Relaxed structures: Pt4Cu

In Pt4Cu, a fraction x of the Cu atoms was replaced by Ag. Every composition used one cell of 10 atoms with 2 of these sites, and the atoms and the lattice relaxed.

Pt4Cu (I4/m), relaxed in PBEsol (our DFT code):
{"group": "I4/m", "cell": {"a": 6.099, "c": 3.867}, "sites": [["Cu", "2a", 0, 0, 0], ["Pt", "8h", 0.1047, 0.2989, 0.5]]}

Pt4Cu (I4/m), relaxed in optB86b-vdW (VASP):
{"group": "I4/m", "cell": {"a": 6.152, "c": 3.893}, "sites": [["Cu", "2a", 0, 0, 0], ["Pt", "8h", 0.105, 0.299, 0.5]]}

Pt4Cu (I4/m), relaxed in r2SCAN+SOC (our DFT code):
{"group": "I4/m", "cell": {"a": 6.136, "c": 3.884}, "sites": [["Cu", "2a", 0, 0, 0], ["Pt", "8h", 0.1053, 0.2993, 0.5]]}

Pt4Cu (I4/m), relaxed in HSE06 (our DFT code):
{"group": "I4/m", "cell": {"a": 6.198, "c": 3.799}, "sites": [["Cu", "2a", 0, 0, 0], ["Pt", "8h", 0.108, 0.3007, 0.5]]}

Pt8CuAg (P4/m), relaxed in PBEsol (our DFT code):
{"group": "P4/m", "cell": {"a": 6.172, "c": 3.891}, "sites": [["Ag", "1a", 0, 0, 0], ["Cu", "1d", 0.5, 0.5, 0.5], ["Pt", "4j", 0.2034, 0.4014, 0], ["Pt", "4k", 0.11, 0.6943, 0.5]]}

Pt8CuAg (P4/m), relaxed in optB86b-vdW (VASP):
{"group": "P4/m", "cell": {"a": 6.227, "c": 3.916}, "sites": [["Ag", "1a", 0, 0, 0], ["Cu", "1d", 0.5, 0.5, 0.5], ["Pt", "4j", 0.2033, 0.4011, 0], ["Pt", "4k", 0.1106, 0.6944, 0.5]]}

Pt8CuAg (P4/m), relaxed in r2SCAN+SOC (our DFT code):
{"group": "P4/m", "cell": {"a": 6.217, "c": 3.908}, "sites": [["Ag", "1a", 0, 0, 0], ["Cu", "1d", 0.5, 0.5, 0.5], ["Pt", "4j", 0.2033, 0.401, 0], ["Pt", "4k", 0.1113, 0.6934, 0.5]]}

Pt8CuAg (P4/m), relaxed in HSE06 (our DFT code):
{"group": "P4/m", "cell": {"a": 6.311, "c": 3.784}, "sites": [["Ag", "1a", 0, 0, 0], ["Cu", "1d", 0.5, 0.5, 0.5], ["Pt", "4j", 0.2028, 0.3955, 0], ["Pt", "4k", 0.1126, 0.6907, 0.5]]}

Pt4Ag (I4/m), relaxed in r2SCAN (our DFT code):
{"group": "I4/m", "cell": {"a": 6.368, "c": 3.847}, "sites": [["Ag", "2a", 0, 0, 0], ["Pt", "8h", 0.1062, 0.3053, 0.5]]}

Pt4Ag (I4/m), relaxed in PBEsol (our DFT code):
{"group": "I4/m", "cell": {"a": 6.26, "c": 3.894}, "sites": [["Ag", "2a", 0, 0, 0], ["Pt", "8h", 0.1032, 0.3035, 0.5]]}

Pt4Ag (I4/m), relaxed in HSE06 (our DFT code):
{"group": "I4/m", "cell": {"a": 6.473, "c": 3.715}, "sites": [["Ag", "2a", 0, 0, 0], ["Pt", "8h", 0.11, 0.3075, 0.5]]}
